Relaxed structures: TiPtGe

The amount of Cr in TiPtGe was varied, by putting it in place of one Ti atom in cells of 24 and 12 atoms. In each cell the atoms and the lattice relaxed.

TiPtGe (F-43m), relaxed in SOGGA11 (VASP):
{"group": "F-43m", "cell": {"a": 5.987}, "sites": [["Ge", "4b", 0, 0, 0.5], ["Pt", "4c", 0.25, 0.25, 0.25], ["Ti", "4a", 0, 0, 0]]}

Cr substituting for Ti in TiPtGe (F-43m), 12.5% Cr, spin-polarized, relaxed in r2SCAN (VASP):
{"group": "F-43m", "cell": {"a": 11.891}, "sites": [["Cr", "4a", 0, 0, 0], ["Ge", "4c", 0.25, 0.25, 0.25], ["Ge", "4d", 0.25, 0.25, 0.75], ["Ge", "24f", 0, 0, 0.2507], ["Pt", "16e", 0.1244, 0.1244, 0.1244], ["Pt", "16e", 0.1252, 0.1252, 0.6252], ["Ti", "4b", 0, 0, 0.5], ["Ti", "24g", 0.0008, 0.25, 0.75]]}

Cr substituting for Ti in TiPtGe (F-43m), 12.5% Cr, spin-polarized, relaxed in PBEsol (Quantum ESPRESSO):
{"group": "F-43m", "cell": {"a": 11.813}, "sites": [["Cr", "4a", 0, 0, 0], ["Ge", "4c", 0.25, 0.25, 0.25], ["Ge", "4d", 0.25, 0.25, 0.75], ["Ge", "24f", 0, 0, 0.2506], ["Pt", "16e", 0.1238, 0.1238, 0.1238], ["Pt", "16e", 0.1252, 0.1252, 0.6252], ["Ti", "4b", 0, 0, 0.5], ["Ti", "24g", 0.0007, 0.25, 0.75]]}

Cr substituting for Ti in TiPtGe (F-43m), 12.5% Cr, spin-polarized, relaxed in SOGGA11 (VASP):
{"group": "F-43m", "cell": {"a": 11.961}, "sites": [["Cr", "4a", 0, 0, 0], ["Ge", "4c", 0.25, 0.25, 0.25], ["Ge", "4d", 0.25, 0.25, 0.75], ["Ge", "24f", 0, 0, 0.2504], ["Pt", "16e", 0.1241, 0.1241, 0.1241], ["Pt", "16e", 0.1252, 0.1252, 0.6252], ["Ti", "4b", 0, 0, 0.5], ["Ti", "24g", 0.0007, 0.25, 0.75]]}

Cr substituting for Ti in TiPtGe (F-43m), 25% Cr, spin-polarized, relaxed in r2SCAN (VASP):
{"group": "P-43m", "cell": {"a": 5.945}, "sites": [["Cr", "1a", 0, 0, 0], ["Ge", "1b", 0.5, 0.5, 0.5], ["Ge", "3d", 0, 0, 0.5], ["Pt", "4e", 0.2508, 0.2508, 0.2508], ["Ti", "3c", 0, 0.5, 0.5]]}

Cr substituting for Ti in TiPtGe (F-43m), 25% Cr, spin-polarized, relaxed in PBEsol (Quantum ESPRESSO):
{"group": "P-43m", "cell": {"a": 5.899}, "sites": [["Cr", "1a", 0, 0, 0], ["Ge", "1b", 0.5, 0.5, 0.5], ["Ge", "3d", 0, 0, 0.5], ["Pt", "4e", 0.2492, 0.2492, 0.2492], ["Ti", "3c", 0, 0.5, 0.5]]}

Cr substituting for Ti in TiPtGe (F-43m), 25% Cr, spin-polarized, relaxed in SOGGA11 (VASP):
{"group": "P-43m", "cell": {"a": 5.977}, "sites": [["Cr", "1a", 0, 0, 0], ["Ge", "1b", 0.5, 0.5, 0.5], ["Ge", "3d", 0, 0, 0.5], ["Pt", "4e", 0.2497, 0.2497, 0.2497], ["Ti", "3c", 0, 0.5, 0.5]]}
